Relaxed structures: Sn3Ge5Se3Te5

In Sn3Ge5Se3Te5, one Sn atom in 6 (site 3 of 3) was replaced by Sb or Bi. All runs used one cell of 32 atoms, in which the atoms and the lattice relaxed.

Sn3Ge5Se3Te5 (Pm), relaxed in r2SCAN:
{"group": "Pm", "cell": {"a": 9.07, "b": 4.186, "c": 12.349, "beta": 96.2}, "sites": [["Ge", "1a", 0.49, 0, 0.5088], ["Ge", "1a", 0.9821, 0, 0.5066], ["Ge", "1b", 0.2156, 0.5, 0.736], ["Ge", "1b", 0.7242, 0.5, 0.7602], ["Ge", "1b", 0.7608, 0.5, 0.2803], ["Se", "1a", 0.032, 0, 0.7144], ["Se", "1a", 0.0406, 0, 0.226], ["Se", "1b", 0.7968, 0.5, 0.4911], ["Sn", "1a", 0.0024, 0, 0.0016], ["Sn", "1a", 0.5035, 0, 0.0061], ["Sn", "1b", 0.2457, 0.5, 0.2416], ["Te", "1a", 0.5162, 0, 0.7408], ["Te", "1a", 0.5521, 0, 0.2555], ["Te", "1b", 0.2622, 0.5, 0.9709], ["Te", "1b", 0.2828, 0.5, 0.4885], ["Te", "1b", 0.761, 0.5, 0.9875]]}

Sn3Ge5Se3Te5 (Pm), relaxed in HSE06:
{"group": "Pm", "cell": {"a": 8.989, "b": 4.183, "c": 12.279, "beta": 95.18}, "sites": [["Ge", "1a", 0.2167, 0, 0.7365], ["Ge", "1a", 0.7259, 0, 0.7574], ["Ge", "1a", 0.7618, 0, 0.2779], ["Ge", "1b", 0.4923, 0.5, 0.5076], ["Ge", "1b", 0.984, 0.5, 0.5067], ["Se", "1a", 0.796, 0, 0.4903], ["Se", "1b", 0.0308, 0.5, 0.7162], ["Se", "1b", 0.036, 0.5, 0.2293], ["Sn", "1a", 0.2437, 0, 0.2425], ["Sn", "1b", 0.0036, 0.5, 0.0031], ["Sn", "1b", 0.5044, 0.5, 0.0059], ["Te", "1a", 0.2627, 0, 0.9716], ["Te", "1a", 0.283, 0, 0.4899], ["Te", "1a", 0.761, 0, 0.9857], ["Te", "1b", 0.5156, 0.5, 0.7403], ["Te", "1b", 0.5505, 0.5, 0.2551]]}

Sb substituting for Sn (site 3 of 3) in Sn3Ge5Se3Te5 (Pm), 1 in 6, relaxed in r2SCAN:
32
Lattice="0 -8.3707 0 8.9906 0 -0.0521 -0.9233 4.1854 12.2165" pbc="T T T"
Sn 4.489 -4.199 0.032
Sn 4.489 0.014 0.032
Sn 8.97 -4.175 0.051
Sn 8.97 -0.01 0.051
Se 0.028 -4.141 2.877
Se 0.028 -0.044 2.877
Sb 2.151 -6.278 2.999
Sn 1.914 -2.093 2.98
Te 4.684 -4.192 3.051
Te 4.684 0.006 3.051
Ge 6.56 -6.278 3.335
Ge 6.802 -2.093 3.28
Te 2.175 -6.278 5.933
Se 6.707 -6.278 5.929
Se 6.81 -2.093 5.869
Te 2.1 -2.093 5.992
Ge 8.402 -4.196 6.129
Ge 8.402 0.011 6.129
Ge 4.004 -4.158 6.16
Ge 4.004 -0.027 6.16
Se -0.408 -4.179 8.759
Se -0.408 -0.006 8.759
Te 3.977 -4.19 8.988
Ge 1.227 -2.093 8.995
Te 3.977 0.005 8.988
Ge 1.228 2.093 9.023
Ge 5.848 -2.093 9.209
Ge 5.849 2.093 9.193
Te 1.406 2.093 11.845
Te 1.406 -2.093 11.901
Te 5.889 -2.093 11.993
Te 5.888 2.093 11.989

Sb substituting for Sn (site 3 of 3) in Sn3Ge5Se3Te5 (Pm), 1 in 6, relaxed in PBEsol:
32
Lattice="0 -8.3158 0 8.6348 0 0.2017 -0.5434 4.1579 11.9514" pbc="T T T"
Sn 0.04 -4.156 0.1
Sn 0.04 -0.001 0.1
Se -0.001 -4.138 2.942
Se -0.001 -0.02 2.942
Sb 2.079 -6.237 2.991
Sn 1.939 -2.079 2.988
Te 4.513 -4.164 3.111
Te 4.513 0.006 3.111
Ge 6.447 -6.237 3.373
Ge 6.598 -2.079 3.367
Te 2.166 -6.237 5.944
Se 6.502 -6.237 6.035
Te 2.138 -2.079 5.977
Se 6.539 -2.079 6.022
Ge 4.086 -4.148 6.092
Ge 4.086 -0.01 6.092
Ge 8.232 -4.156 6.247
Ge 8.232 -0.002 6.247
Se -0.216 -4.154 8.683
Se -0.216 -0.004 8.683
Te 4.089 -4.159 8.907
Ge 1.481 -2.079 8.855
Te 4.089 0.001 8.907
Ge 1.47 2.079 8.865
Ge 6.018 -2.079 9.042
Ge 6.017 2.079 9.033
Te 1.723 -2.079 11.748
Te 1.723 2.079 11.699
Te 6.046 -2.079 11.898
Te 6.044 2.079 11.904
Sn 3.841 -4.156 12.052
Sn 3.841 -0.002 12.052

Sb substituting for Sn (site 3 of 3) in Sn3Ge5Se3Te5 (Pm), 1 in 6, relaxed in HSE06:
32
Lattice="0 -8.3194 0 8.9981 0 -0.0259 -0.8887 4.1597 12.1781" pbc="T T T"
Sn 0.016 -4.155 0.029
Sn 0.016 -0.005 0.029
Sn 4.523 -4.17 0.055
Sn 4.523 0.01 0.055
Se 0.138 -4.193 2.833
Se 0.138 0.033 2.833
Sb 2.04 -6.24 2.972
Sn 2.017 -2.08 2.954
Te 4.74 -4.158 3.074
Te 4.74 -0.001 3.074
Ge 6.635 -6.24 3.34
Ge 6.713 -2.08 3.348
Te 2.124 -6.24 5.934
Se 6.72 -6.24 5.942
Se 6.737 -2.08 5.941
Te 2.102 -2.08 5.979
Ge 8.393 -4.16 6.142
Ge 8.393 0 6.142
Ge 3.995 -4.143 6.151
Ge 3.995 -0.016 6.151
Se -0.393 -4.158 8.749
Se -0.393 -0.002 8.749
Te 3.98 -4.159 8.984
Ge 1.255 -2.08 8.98
Te 3.98 -0.001 8.984
Ge 1.265 2.08 8.982
Ge 5.871 -2.08 9.18
Ge 5.858 2.08 9.184
Te 1.473 2.08 11.82
Te 1.451 -2.08 11.884
Te 5.95 -2.08 11.973
Te 5.934 2.08 11.985

Bi substituting for Sn (site 3 of 3) in Sn3Ge5Se3Te5 (Pm), 1 in 6, relaxed in r2SCAN:
32
Lattice="0 -8.3725 0 9.0285 0 -0.0458 -0.9168 4.1862 12.2386" pbc="T T T"
Sn 4.506 -4.196 0.046
Sn 8.998 -4.172 0.044
Sn 4.506 0.01 0.046
Sn 8.998 -0.014 0.044
Se -0.024 -4.103 2.867
Se -0.024 -0.083 2.867
Bi 2.151 -6.279 2.969
Sn 1.895 -2.093 2.978
Te 4.706 -4.193 3.067
Te 4.706 0.007 3.067
Ge 6.584 -6.279 3.342
Ge 6.851 -2.093 3.29
Se 6.75 -6.279 5.942
Se 6.869 -2.093 5.878
Te 2.192 -6.279 6.007
Te 2.116 -2.093 6.018
Ge 8.452 -4.205 6.136
Ge 8.452 0.019 6.136
Ge 4.019 -4.165 6.195
Ge 4.019 -0.021 6.195
Se -0.383 -4.18 8.76
Se -0.383 -0.006 8.76
Te 4.012 -4.191 9.026
Ge 1.247 -2.093 8.966
Te 4.012 0.005 9.026
Ge 1.254 2.093 9.042
Ge 5.881 -2.093 9.241
Ge 5.886 2.093 9.21
Te 1.445 -2.093 11.921
Te 1.426 2.093 11.891
Te 5.924 -2.093 12.027
Te 5.934 2.093 12.009

Bi substituting for Sn (site 3 of 3) in Sn3Ge5Se3Te5 (Pm), 1 in 6, relaxed in PBEsol:
32
Lattice="0 -8.3185 0 8.6652 0 0.2095 -0.5352 4.1592 11.9761" pbc="T T T"
Sn 0.038 -4.156 0.083
Sn 4.403 -4.158 0.113
Sn 0.038 -0.003 0.083
Sn 4.403 -0.001 0.113
Se -0.041 -4.101 2.93
Se -0.041 -0.059 2.93
Bi 2.072 -6.239 2.975
Sn 1.936 -2.08 2.987
Te 4.549 -4.159 3.128
Te 4.549 -0.001 3.128
Ge 6.475 -6.239 3.389
Ge 6.627 -2.08 3.398
Te 2.19 -6.239 6.005
Te 2.163 -2.08 5.988
Se 6.578 -2.08 6.048
Se 6.544 -6.239 6.053
Ge 4.109 -4.15 6.12
Ge 4.109 -0.009 6.12
Ge 8.271 -4.162 6.269
Ge 8.271 0.002 6.269
Se -0.206 -4.157 8.697
Se -0.206 -0.002 8.697
Ge 1.486 -2.08 8.844
Te 4.116 -4.161 8.939
Te 4.116 0.001 8.939
Ge 1.48 2.08 8.895
Ge 6.04 -2.08 9.076
Ge 6.042 2.08 9.054
Te 1.747 -2.08 11.743
Te 1.742 2.08 11.743
Te 6.077 -2.08 11.933
Te 6.077 2.08 11.92

Bi substituting for Sn (site 3 of 3) in Sn3Ge5Se3Te5 (Pm), 1 in 6, relaxed in HSE06:
32
Lattice="0 -8.3272 0 9.002 0 0.0036 -0.8474 4.1636 12.1835" pbc="T T T"
Sn 4.505 -4.176 0.069
Sn 8.985 -4.148 0.071
Sn 4.505 0.012 0.069
Sn 8.985 -0.016 0.071
Se 0.006 -4.108 2.862
Se 0.006 -0.056 2.862
Bi 2.101 -6.245 2.979
Sn 1.939 -2.082 2.969
Te 4.714 -4.181 3.082
Te 4.714 0.017 3.082
Ge 6.63 -6.245 3.344
Ge 6.787 -2.082 3.331
Se 6.831 -2.082 5.922
Te 2.203 -6.245 6.002
Se 6.761 -6.245 5.95
Te 2.145 -2.082 6.01
Ge 8.456 -4.175 6.155
Ge 4.055 -4.144 6.179
Ge 4.055 -0.019 6.179
Ge 8.456 0.011 6.155
Se -0.349 -4.16 8.743
Se -0.349 -0.003 8.743
Ge 1.293 -2.082 8.946
Te 4.043 -4.164 9.009
Te 4.043 0 9.009
Ge 1.306 2.082 9.012
Ge 5.929 -2.082 9.209
Ge 5.922 2.082 9.192
Te 1.503 -2.082 11.899
Te 1.502 2.082 11.855
Te 5.984 -2.082 11.997
Te 5.979 2.082 11.993
